KBO2 (C2/m)

KBO2 was modelled from AgBO2 (C2/m) by replacing Ag by K.

How was it computed?
Our DFT code relaxed the cell in PBEsol, with our DFT code's soft PAW datasets, plane waves to 420 eV, Gaussian smearing of 0.02 eV. That geometry also served for G0W0@HSE06 (VASP) and MVS (VASP).

Computing times, on virtual CPUs of a shared AMD EPYC server
Method | k-points | One run
PBEsol (our DFT code) | 7×7×5 | 32 s on 1 CPU
MVS (VASP) | 7×7×5 | not given
DD-PBE0 (VASP) | 4×4×3 | not given
HSE06 (VASP) | 4×4×3 | not given
G0W0@HSE06 (VASP) | 4×4×3 | not given
evGW0@r2SCAN (VASP) | 3×3×3 | not given
G0W0+BSE (VASP) | 7×7×6 | not given
One run is the wall time to compute the 8-atom cell from scratch, at fixed geometry with those k-points, plus any analysis of its bands, orbitals and charges, which differs between methods. One run of DD-PBE0 (VASP) leaves out the run for its permittivity. The time of a method with +BSE in its name includes its semilocal bands and screening, but not the run whose gap it borrows.

An atom moved by 1.2 Å as the cell relaxed, so its bonds may not be those that it was built with. The G0W0@HSE06 gap is rough, as its basis and k-mesh aren't fully converged. MVS is the meta-GGA “made very simple”, a forerunner of SCAN.

Where are the atoms?
data_KBO2
_symmetry_space_group_name_H-M 'C2/m'
_symmetry_Int_Tables_number 12
_cell_length_a 10.496
_cell_length_b 3.996
_cell_length_c 5.523
_cell_angle_alpha 90
_cell_angle_beta 118.18
_cell_angle_gamma 90
loop_
_atom_site_label
_atom_site_fract_x
_atom_site_fract_y
_atom_site_fract_z
B1 0 0.2512 0
O1 0.1134 0 0.1612
O2 0.4623 0 0.155
K1 0.1784 0 0.6993

What is known of its stability?
At 0 K, PBEsol finds it unstable against strain.

What does the calculation predict?
Property | Method and value
Band gap (eV) | PBEsol gives 5.00, G0W0@HSE06 gives 8.37, MVS gives 6.30
Formation energy (eV/atom) | PBEsol gives −2.296
Volume per atom (Å³) | PBEsol gives 12.76
Mean static permittivity | PBEsol gives 8.1

In PBEsol the gap is nearly direct; the valence edge is mainly O p; the conduction edge is mainly K s and O s. The self-consistent evGW0@r2SCAN in the program VASP gives a band gap of 8.32 eV. Local-orbital LDA in the program SIESTA has no result, as its relaxation didn't settle in 14 steps. r2SCAN in our DFT code has no result, as its relaxation didn't settle in 14 steps. Excitons were added by the Bethe-Salpeter equation (G0W0+BSE, in VASP), on r2SCAN bands moved rigidly to the gap of G0W0@HSE06. In tests, such excitons' binding energies lay 10 to 90% above those of published calculations. The ions are held still. In a polar crystal their screening weakens the real binding, at times severalfold if it is well under 1 eV. The equation's k-mesh and limited bands can put its refractive index 5% off, or 10% near the absorption edge. Too narrow a borrowed gap puts the excitons too low by as much, and an index too high. In G0W0+BSE, the lowest direct exciton's binding energy is 1.14 eV and the mean refractive index at 589 nm is 1.55. The binding energy counts from the smallest direct gap, and that exciton is dark or weak. The cohesive energies that follow leave out zero-point motion and spin-orbit coupling. Auxiliary-field quantum Monte Carlo (AFQMC, in our DFT code with VASP) gives a cohesive energy of 5.54 ± 0.09 eV/atom at the PBEsol geometry, while PBEsol gives 5.88, r2SCAN gives 5.55, Hartree-Fock gives 3.87 and the RPA on Hartree-Fock's orbitals gives 5.25.